Relaxed structures: MgLuCu2

The crystal structure of MgLuCu2 was changed from Fm-3m to Amm2, Cmcm or P4/mmm. The composition was held, and the atoms and the lattice relaxed within each structure's symmetry.

MgLuCu2 (Fm-3m), relaxed in r2SCAN (our DFT code):
{"group": "Fm-3m", "cell": {"a": 6.501}, "sites": [["Cu", "8c", 0.25, 0.25, 0.25], ["Lu", "4a", 0, 0, 0], ["Mg", "4b", 0, 0, 0.5]]}

MgLuCu2 (Fm-3m), relaxed in WC (GPAW):
{"group": "Fm-3m", "cell": {"a": 6.474}, "sites": [["Cu", "8c", 0.25, 0.25, 0.25], ["Lu", "4a", 0, 0, 0], ["Mg", "4b", 0, 0, 0.5]]}

MgLuCu2 (Fm-3m), relaxed in r2SCAN+D4 (VASP):
{"group": "Fm-3m", "cell": {"a": 6.485}, "sites": [["Cu", "8c", 0.25, 0.25, 0.25], ["Lu", "4a", 0, 0, 0], ["Mg", "4b", 0, 0, 0.5]]}

MgLuCu2 (Fm-3m), relaxed in HSE06 (our DFT code):
{"group": "Fm-3m", "cell": {"a": 6.596}, "sites": [["Cu", "8c", 0.25, 0.25, 0.25], ["Lu", "4a", 0, 0, 0], ["Mg", "4b", 0, 0, 0.5]]}

MgLuCu2 (Amm2), relaxed in PBEsol (our DFT code):
{"group": "Amm2", "cell": {"a": 3.999, "b": 3.56, "c": 10.064}, "sites": [["Cu", "2a", 0, 0, 0.72], ["Cu", "2b", 0.5, 0, 0.5804], ["Lu", "2a", 0, 0, 0.0008], ["Mg", "2b", 0.5, 0, 0.2936]]}

MgLuCu2 (Amm2), relaxed in HSE06 (our DFT code):
{"group": "Amm2", "cell": {"a": 3.953, "b": 3.75, "c": 10.3}, "sites": [["Cu", "2a", 0, 0, 0.7215], ["Cu", "2b", 0.5, 0, 0.5802], ["Lu", "2a", 0, 0, 0.001], ["Mg", "2b", 0.5, 0, 0.292]]}

MgLuCu2 (Cmcm), relaxed in PBEsol (our DFT code):
{"group": "Cmcm", "cell": {"a": 3.51, "b": 12.585, "c": 6.556}, "sites": [["Cu", "8f", 0, 0.3949, 0.5559], ["Lu", "4c", 0, 0.0368, 0.75], ["Mg", "4c", 0, 0.2378, 0.25]]}

MgLuCu2 (Cmcm), relaxed in HSE06 (our DFT code):
{"group": "Cmcm", "cell": {"a": 3.726, "b": 12.487, "c": 6.594}, "sites": [["Cu", "8f", 0, 0.3934, 0.5559], ["Lu", "4c", 0, 0.0406, 0.75], ["Mg", "4c", 0, 0.2331, 0.25]]}

MgLuCu2 (P4/mmm), relaxed in PBEsol (our DFT code):
{"group": "P4/mmm", "cell": {"a": 3.233, "c": 6.501}, "sites": [["Cu", "2h", 0.5, 0.5, 0.2625], ["Lu", "1a", 0, 0, 0], ["Mg", "1b", 0, 0, 0.5]]}

MgLuCu2 (P4/mmm), relaxed in WC (GPAW):
{"group": "P4/mmm", "cell": {"a": 3.244, "c": 6.506}, "sites": [["Cu", "2h", 0.5, 0.5, 0.2623], ["Lu", "1a", 0, 0, 0], ["Mg", "1b", 0, 0, 0.5]]}

MgLuCu2 (P4/mmm), relaxed in r2SCAN+D4 (VASP):
{"group": "P4/mmm", "cell": {"a": 3.238, "c": 6.527}, "sites": [["Cu", "2h", 0.5, 0.5, 0.2683], ["Lu", "1a", 0, 0, 0], ["Mg", "1b", 0, 0, 0.5]]}

MgLuCu2 (P4/mmm), relaxed in HSE06 (our DFT code):
{"group": "P4/mmm", "cell": {"a": 3.336, "c": 6.499}, "sites": [["Cu", "2h", 0.5, 0.5, 0.2674], ["Lu", "1a", 0, 0, 0], ["Mg", "1b", 0, 0, 0.5]]}
